Relaxed structures: BaAu2PbO4

Films of BaAu2PbO4 with (010) faces were cut to different thicknesses. Each has the bulk's composition, and bare surfaces. Indices refer to the conventional cell of the ordered crystal (C2/m). The in-plane lattice was held at the bulk's, and all atoms relaxed.

The (010) surface of BaAu2PbO4 (C2/m), 3.8 Å film, relaxed in PBE:
16
Lattice="6.9511 -0.0005 0 -2.1946 12.2322 0 0 0 14.9029" pbc="T T F"
O 5.227 0.963 6.296
O -0.471 11.268 6.296
Au 5.035 2.949 6.474
O 4.627 4.897 6.544
O 0.129 7.335 6.544
Au -0.279 9.283 6.474
Ba 2.378 6.116 6.969
Pb 0 0 7.096
Pb -1.097 6.116 7.807
Ba 3.476 0 7.934
O 1.227 1.219 8.359
Au 0.819 3.167 8.429
Au 3.938 9.065 8.429
O 3.53 11.013 8.359
O 0.627 5.152 8.607
O 4.13 7.08 8.607

The (010) surface of BaAu2PbO4 (C2/m), 5.7 Å film, relaxed in PBE:
24
Lattice="6.9511 -0.0005 0 -2.1946 12.2322 0 0 0 16.8057" pbc="T T F"
O 5.005 1.149 6.525
Ba 2.378 6.116 6.478
O -0.248 11.083 6.525
Pb 0 0 6.644
Au 4.985 3.084 6.621
Au -0.228 9.148 6.621
O 4.78 5.012 6.746
O -0.023 7.22 6.746
Ba 3.476 0 8.403
O 0.971 1.083 8.403
Au 1.001 3.098 8.403
O 1.04 5.093 8.403
Pb -1.097 6.116 8.403
O 3.717 7.139 8.403
Au 3.755 9.133 8.403
O 3.785 11.149 8.403
O 4.78 5.012 10.059
O -0.023 7.22 10.059
Pb 0 0 10.162
Au 4.985 3.084 10.185
Au -0.228 9.148 10.185
O 5.005 1.149 10.281
Ba 2.378 6.116 10.328
O -0.248 11.083 10.281

The (010) surface of BaAu2PbO4 (C2/m), 7.6 Å film, relaxed in PBE:
32
Lattice="6.9511 -0.0005 0 -2.1946 12.2322 0 0 0 18.7086" pbc="T T F"
Ba 2.378 6.116 6.373
O 5.096 1.02 6.516
O -0.339 11.211 6.516
Au 5.025 2.991 6.599
Au -0.269 9.241 6.599
O 4.721 4.931 6.65
O 0.036 7.301 6.65
Pb 0 0 6.984
Pb -1.097 6.116 8.136
O 0.939 5.094 8.222
O 3.818 7.138 8.222
Ba 3.476 0 8.38
Au 0.916 3.109 8.458
Au 3.841 9.123 8.458
O 0.946 1.101 8.66
O 3.81 11.13 8.66
O 4.907 5.014 10.049
O -0.151 7.217 10.049
Au 4.938 3.007 10.251
Ba 2.378 6.116 10.329
Au -0.181 9.225 10.251
O 4.915 1.022 10.487
O -0.159 11.21 10.487
Pb 0 0 10.573
Pb -1.097 6.116 11.725
O 1.133 1.185 12.058
Au 0.829 3.125 12.109
Au 3.928 9.107 12.109
O 3.623 11.047 12.058
O 0.758 5.095 12.192
O 3.999 7.136 12.192
Ba 3.476 0 12.335

The (010) surface of BaAu2PbO4 (C2/m), 9.5 Å film, relaxed in PBE:
40
Lattice="6.9511 -0.0005 0 -2.1946 12.2322 0 0 0 20.6115" pbc="T T F"
O 5.05 1.101 6.445
O -0.294 11.131 6.445
Ba 2.378 6.116 6.45
Au 4.998 3.044 6.65
Au -0.242 9.188 6.65
Pb 0 0 6.751
O 4.717 4.959 6.857
O 0.04 7.272 6.857
Ba 3.476 0 8.265
O 0.944 5.089 8.293
O 3.813 7.143 8.293
Au 0.928 3.101 8.405
Pb -1.097 6.116 8.419
Au 3.829 9.131 8.405
O 0.957 1.091 8.483
O 3.799 11.141 8.483
Pb 0 0 10.306
O 4.983 1.006 10.306
Au 5.028 3.01 10.306
O 4.977 5.017 10.306
Ba 2.378 6.116 10.306
O -0.221 7.214 10.306
Au -0.271 9.221 10.306
O -0.226 11.225 10.306
O 0.957 1.091 12.129
O 3.799 11.141 12.129
Au 0.928 3.101 12.206
Pb -1.097 6.116 12.192
Au 3.829 9.131 12.206
Ba 3.476 0 12.346
O 0.944 5.089 12.319
O 3.813 7.143 12.319
O 4.717 4.959 13.754
O 0.04 7.272 13.754
Pb 0 0 13.86
Au 4.998 3.044 13.961
Au -0.242 9.188 13.961
O 5.05 1.101 14.167
Ba 2.378 6.116 14.161
O -0.294 11.131 14.167
